Relaxed structures: In3NAs2

One point defect at a time was put into In3NAs2: N-on-As antisite (site 2 of 2); In vacancy (next to 4 As). The perfect cell has 24 atoms. Its lattice was held, and the atoms relaxed.

A neutral N-on-As antisite (site 2 of 2) in In3NAs2 (P3m1), 24-atom cell, relaxed in LDA (VASP):
{"group": "P3m1", "cell": {"a": 7.979, "c": 10.002}, "sites": [["As", "1b", "1/3", "2/3", 0.9766], ["As", "3d", 0.326, 0.163, 0.9997], ["As", "3d", 0.5003, 0.0006, 0.3507], ["In", "1a", 0, 0, 0.5826], ["In", "1b", "1/3", "2/3", 0.2403], ["In", "1c", "2/3", "1/3", 0.893], ["In", "3d", 0.1616, 0.3232, 0.8731], ["In", "3d", 0.293, 0.1465, 0.2658], ["In", "3d", 0.5, 0, 0.6133], ["N", "1a", 0, 0, 0.3515], ["N", "1c", "2/3", "1/3", 0.6757], ["N", "3d", 0.1635, 0.327, 0.6575]]}

A neutral In vacancy (next to 4 As) in In3NAs2 (P3m1), 24-atom cell, relaxed in LDA (VASP):
{"group": "P3m1", "cell": {"a": 7.979, "c": 10.002}, "sites": [["As", "1a", 0, 0, 0.3545], ["As", "1b", "1/3", "2/3", 0.0301], ["As", "3d", 0.0702, 0.5351, 0.3387], ["As", "3d", 0.3313, 0.1657, 0.9921], ["In", "1a", 0, 0, 0.6194], ["In", "1c", "2/3", "1/3", 0.8735], ["In", "3d", 0.0019, 0.5009, 0.6016], ["In", "3d", 0.1774, 0.3548, 0.8814], ["In", "3d", 0.3502, 0.1751, 0.2571], ["N", "1c", "2/3", "1/3", 0.6581], ["N", "3d", 0.1665, 0.3331, 0.6683]]}
